Relaxed structures: IrCS4

Films of IrCS4 with (010) faces were cut to different thicknesses. Each has the bulk's composition, and bare surfaces. Indices refer to the conventional cell of the ordered crystal (P21/c). The in-plane lattice was held at the bulk's, and all atoms relaxed.

The (010) surface of IrCS4 (P21/c), 5.7 Å film, relaxed in PBEsol (VASP):
12
Lattice="5.7084 0.004 0 -2.3874 6.5153 0 0 0 17.1187" pbc="T T F"
S 0.606 4.289 6.254
S 5.072 0.501 6.561
C 1.62 3.225 6.822
Ir 0.515 6.496 7.213
S 2.68 2.343 7.59
S -1.725 5.961 7.762
S 1.13 5.963 9.357
S -0.174 2.341 9.529
Ir -2.339 6.494 9.906
C 4.474 3.227 10.296
S 2.218 0.499 10.557
S 3.461 4.291 10.865

The (010) surface of IrCS4 (P21/c), 8.5 Å film, relaxed in PBEsol (VASP):
18
Lattice="5.7084 0.004 0 -2.3874 6.5153 0 0 0 19.9553" pbc="T T F"
S 0.477 4.24 6.185
S 2.628 1.944 6.305
C 1.507 3.062 6.39
S 5.075 0.271 6.525
Ir 0.514 6.347 7.23
S -1.722 5.842 7.819
S -0.423 2.214 9.081
S 1.118 5.871 9.413
Ir 0 0 9.978
C -1.194 3.258 9.978
S 2.203 0.648 10.543
S 3.744 4.305 10.874
S 5.043 0.677 12.137
Ir 2.807 0.172 12.726
S -1.754 6.249 13.43
C 1.814 3.457 13.565
S 0.693 4.575 13.651
S 2.845 2.28 13.77

The (010) surface of IrCS4 (P21/c), 11.3 Å film, relaxed in PBEsol (VASP):
24
Lattice="5.7084 0.004 0 -2.3874 6.5153 0 0 0 22.7919" pbc="T T F"
S 0.537 4.42 6.209
S 2.691 2.133 6.404
S 5.103 0.468 6.528
C 1.547 3.236 6.452
Ir 0.518 6.507 7.231
S -1.731 5.954 7.806
S -0.24 2.258 9.076
S 1.129 5.948 9.375
C -1.155 3.292 9.828
Ir 0.006 0.034 9.994
S 2.21 0.62 10.595
S 3.601 4.241 10.658
S 0.747 4.239 12.134
S 5.065 0.622 12.197
Ir 2.861 0.036 12.798
C 1.699 3.294 12.964
S -1.725 5.946 13.417
S 2.614 2.26 13.716
S 1.124 5.956 14.985
Ir -2.336 6.505 15.561
S 2.249 0.466 16.264
C 4.402 3.238 16.34
S -0.163 2.131 16.388
S 3.391 4.422 16.583
